Relaxed structures: WSeTe

One point defect at a time was put into a sheet of WSeTe: Te-on-Se antisite; Te vacancy. The perfect cell has 36 atoms. Its lattice was held, and the atoms relaxed.

A neutral Te-on-Se antisite in a sheet of WSeTe, 36-atom cell, relaxed in PBE (GPAW):
36
Lattice="0 11.8861 0 -10.2937 -5.9431 0 0 0 16.5149" pbc="T T F"
Te -10.292 -1.982 6.502
Te -6.864 -1.982 6.502
Te -3.429 -1.98 6.496
Te -8.578 0.987 6.496
Te -5.147 0.991 6.486
Te -1.714 0.99 6.502
Te -6.863 3.964 6.502
Te -3.434 3.964 6.496
Te -5.149 6.933 6.502
Te -1.716 6.934 6.486
Te 0 9.907 6.502
Te -8.578 -4.953 6.589
W -6.82 -3.937 8.399
W -8.578 -0.987 8.373
W -5.146 -0.983 8.363
W -1.719 -0.992 8.373
W -6.856 1.977 8.363
W -3.438 1.978 8.363
W -0.043 2.006 8.399
W -8.578 4.903 8.399
W -5.144 4.951 8.373
W -1.716 4.96 8.363
W -3.425 7.921 8.363
W -0.006 7.92 8.363
Se -3.436 -1.984 9.99
Se -6.85 -1.948 10.007
Se -8.578 0.996 9.99
Se -5.147 0.991 9.992
Se -1.75 0.985 10.007
Se -6.84 3.935 10.007
Se -3.426 3.959 9.99
Se -0.012 3.995 10.007
Se -5.112 6.928 10.007
Se -1.716 6.934 9.992
Se -0.022 9.878 10.007
Te -8.578 -4.953 10.241

A neutral Te vacancy in a sheet of WSeTe, 36-atom cell, relaxed in PBE (GPAW):
35
Lattice="0 11.8861 0 -10.2937 -5.9431 0 0 0 16.5149" pbc="T T F"
Te -10.239 -2.088 6.528
Te -6.918 -2.088 6.528
Te -3.407 -1.967 6.5
Te -8.578 0.963 6.5
Te -5.147 0.991 6.48
Te -1.595 0.997 6.528
Te -3.455 3.976 6.5
Te -10.228 4.063 6.528
Te -6.928 4.063 6.528
Te -5.267 6.94 6.528
Te -1.716 6.934 6.48
W -5.155 -1.001 8.35
W -10.289 1.994 8.35
W -6.867 1.994 8.35
W -3.418 1.979 8.35
W -1.707 4.942 8.35
W -3.444 7.922 8.35
W -10.127 -4.058 8.438
W -7.029 -4.058 8.438
W -8.578 -1.028 8.388
W -1.683 -0.972 8.388
W -5.179 4.971 8.388
W -8.578 5.145 8.438
Se -6.852 -2.026 9.997
Se -3.432 -1.981 9.974
Se -8.578 0.991 9.974
Se -5.147 0.991 9.967
Se -1.682 1.022 9.997
Se -0.011 3.918 9.997
Se -10.25 3.975 9.997
Se -6.906 3.975 9.997
Se -3.431 3.962 9.974
Se -1.716 6.934 9.967
Se -5.18 6.965 9.997
Se -8.578 -4.953 10.228
